Trigonal Hg3ZnSe3Te from first principles

This crystal was built from Cd3ZnS3Te (R3m; itself made from Cd3ZnS4 by substitution) by replacing Cd by Hg, then replacing S by Se.

How was it computed?
We optimised the atoms and lattice with plane-wave r2SCAN in our DFT code, keeping the symmetry. For comparison we relaxed it with the hybrid HSE06 (our DFT code) and PBEsol (our DFT code).

Computing times, on virtual CPUs of a shared AMD EPYC server
Method | k-points | One run
r2SCAN (our DFT code) | 5×5×5 | 79 s on 1 CPU
PBEsol (our DFT code) | 5×5×5 | 48 s on 1 CPU
r2SCAN+D3(BJ)-ATM (our DFT code) | 5×5×5 | 48 s on 1 CPU
TPSSh (VASP) | 3×3×3 | not given
HSE06 (our DFT code) | 3×3×3 | 78 s on 2 CPUs
One run is the wall time to compute the 8-atom cell from scratch, at fixed geometry with those k-points, plus any analysis of its bands, orbitals and charges, which differs between methods. Semilocal runs correct the energies, forces and stresses of HSE06 (our DFT code) for a coarse k-mesh, and a single run's time leaves them out.

Spin-orbit coupling is left out of the properties listed below, though the crystal holds Hg and Te. The HSE06 k-mesh is coarse, which can put its gap about 0.1 eV off.

Where are the atoms?
The crystal is trigonal, R3m (No. 160, hexagonal axes), with a = 8.669 Å, c = 10.738 Å. Its sites are Se 9b (0.1586, 0.3173, 0.0788); Zn 3a (0, 0, 0.0169); Hg 9b (0.1654, 0.3308, 0.3259); Te 3a (0, 0, 0.7690). Zn has 3 Se at 2.47 and 1 Te at 2.66 Å; Hg has 3 Se at 2.65 to 2.72 and 1 Te at 2.78 Å.

What is known of its stability?
At 0 K, r2SCAN finds a vibration that is very soft or unstable, though PBEsol finds no imaginary vibration at the zone centre.

What does the calculation predict?
Property | Method and value
Band gap (eV) | r2SCAN gives 0.00, HSE06 gives 0.34, PBEsol gives 0.00
Formation energy (eV/atom) | r2SCAN gives −0.355, HSE06 gives −0.415, PBEsol gives −0.277
Volume per atom (Å³) | r2SCAN gives 29.12, HSE06 gives 29.15, PBEsol gives 28.43
Bulk modulus (GPa) | PBEsol gives 51
Harmonic-mean electron mass (m_e) | HSE06 gives 0.031
Harmonic-mean hole mass (m_e) | HSE06 gives 0.11

It has no band gap in r2SCAN.